Relaxed structures: La4Sn2O

One point defect at a time was put into La4Sn2O: O vacancy; La vacancy (14-fold site). The perfect cell has 28 atoms. Its lattice was held, and the atoms relaxed.

La4Sn2O (P21/m), relaxed in r2SCAN (VASP):
{"group": "P2_1/m", "cell": {"a": 6.755, "b": 6.959, "c": 9.707, "beta": 110.02}, "sites": [["La", "2e", 0.1933, 0.75, 0.045], ["La", "2e", 0.2792, 0.25, 0.3439], ["La", "4f", 0.2363, 0.0119, 0.7093], ["O", "2e", 0.0872, 0.75, 0.7855], ["Sn", "2e", 0.2422, 0.75, 0.4035], ["Sn", "2e", 0.3386, 0.25, 0.0328]]}

La4Sn2O (P21/m), relaxed in PBEsol (VASP):
{"group": "P2_1/m", "cell": {"a": 6.539, "b": 6.824, "c": 9.568, "beta": 108.51}, "sites": [["La", "2e", 0.1899, 0.75, 0.0403], ["La", "2e", 0.2731, 0.25, 0.3458], ["La", "4f", 0.2518, 0.0186, 0.7112], ["O", "2e", 0.0923, 0.75, 0.7771], ["Sn", "2e", 0.2433, 0.75, 0.3995], ["Sn", "2e", 0.3405, 0.25, 0.0339]]}

A neutral O vacancy in La4Sn2O (P21/m), 28-atom cell, relaxed in r2SCAN (VASP):
27
Lattice="-6.7548 6.9587 0.0512 -6.7548 -6.9587 0.0512 3.5006 0 9.0946" pbc="T T T"
Sn -4.588 -1.765 0.362
Sn -11.343 -1.715 0.414
La -5.651 -5.219 0.464
La -5.612 1.74 0.549
O -8.034 -1.737 2.01
O -1.279 -1.743 1.959
La -2.55 -3.574 2.624
La -2.547 0.067 2.645
La -2.547 3.412 2.645
La -9.304 0.095 2.675
La -6.004 -1.789 3.245
La -6.004 5.269 3.245
Sn -6.442 1.74 3.721
Sn -6.438 -5.219 3.752
Sn -3.486 -1.746 5.425
Sn -3.486 5.226 5.425
La -4.008 -5.219 6.019
La -4.051 1.74 5.959
La -7.39 -0.058 6.536
La -0.854 0.001 6.543
La -7.39 3.537 6.536
La -7.609 -3.48 6.594
O -8.716 1.74 7.256
La -4.366 -1.691 8.706
La -4.366 5.171 8.706
Sn 1.245 1.74 8.794
Sn -5.4 1.74 8.851

A neutral O vacancy in La4Sn2O (P21/m), 28-atom cell, relaxed in PBEsol (VASP):
27
Lattice="-6.5388 6.8243 -0.0162 -6.5388 -6.8243 -0.0162 3.4794 0 9.0815" pbc="T T T"
Sn -10.96 -1.681 0.288
Sn -4.422 -1.732 0.304
La -5.452 -5.118 0.36
La -5.422 1.706 0.428
O -7.806 -1.719 1.976
O -1.267 -1.693 1.992
La -2.498 -3.533 2.602
La -9.036 0.121 2.585
La -2.526 0.125 2.615
La -2.526 3.287 2.615
La -5.81 -1.763 3.162
La -5.81 5.175 3.162
Sn -6.177 -5.118 3.648
Sn -6.13 1.706 3.575
Sn -3.361 -1.706 5.403
Sn -3.361 5.118 5.403
La -3.784 -5.118 5.941
La -3.837 1.706 5.907
La -6.975 -0.072 6.389
La -6.975 3.484 6.389
La -7.257 -3.389 6.478
La -0.718 -0.023 6.494
O -8.314 1.706 7.08
La -4.157 -1.675 8.66
La -4.157 5.087 8.66
Sn -5.157 1.706 8.77
Sn 1.293 1.706 8.755

A neutral La vacancy (14-fold site) in La4Sn2O (P21/m), 28-atom cell, relaxed in r2SCAN (VASP):
27
Lattice="-6.7548 6.9587 0.0512 -6.7548 -6.9587 0.0512 3.5006 0 9.0946" pbc="T T T"
Sn -4.582 -1.699 0.333
Sn -11.337 -1.781 0.384
La -5.578 1.74 0.447
La -5.718 -5.219 0.482
O -1.301 -1.831 1.926
O -8.056 -1.649 1.977
La -2.424 0.09 2.578
La -2.424 3.389 2.578
La -2.738 -3.482 2.732
La -9.493 0.002 2.783
La -6.007 -1.554 3.205
La -6.007 5.033 3.205
Sn -6.266 -5.219 3.722
Sn -6.638 1.74 3.801
Sn -3.497 -1.489 5.396
Sn -3.497 4.968 5.396
La -4.028 1.74 6.083
La -7.259 -3.479 6.511
La -0.932 -3.4 6.526
La -0.504 0 6.46
La -7.687 -0.079 6.578
O -1.909 1.74 7.152
O -8.656 1.74 7.349
La -4.375 -1.669 8.69
La -4.375 5.149 8.69
Sn 1.319 1.74 8.778
Sn -5.429 1.74 8.95

A neutral La vacancy (14-fold site) in La4Sn2O (P21/m), 28-atom cell, relaxed in PBEsol (VASP):
27
Lattice="-6.5388 6.8243 -0.0162 -6.5388 -6.8243 -0.0162 3.4794 0 9.0815" pbc="T T T"
Sn -10.951 -1.712 0.253
Sn -4.412 -1.701 0.27
La -5.379 1.706 0.348
La -5.484 -5.118 0.364
O -1.298 -1.784 1.969
O -7.837 -1.628 1.953
La -2.44 0.121 2.564
La -2.44 3.291 2.564
La -2.67 -3.471 2.749
La -9.209 0.059 2.733
La -5.81 -1.569 3.104
La -5.81 4.981 3.104
Sn -6.05 -5.118 3.589
Sn -6.253 1.706 3.642
Sn -3.412 -1.506 5.397
Sn -3.412 4.918 5.397
La -3.795 1.706 6.025
La -6.841 -3.389 6.391
La -0.787 -3.307 6.418
La -7.326 -0.105 6.402
La -0.302 -0.023 6.407
O -1.716 1.706 7.035
O -8.279 1.706 7.154
La -4.165 -1.62 8.67
Sn 1.372 1.706 8.73
La -4.165 5.032 8.67
Sn -5.179 1.706 8.877
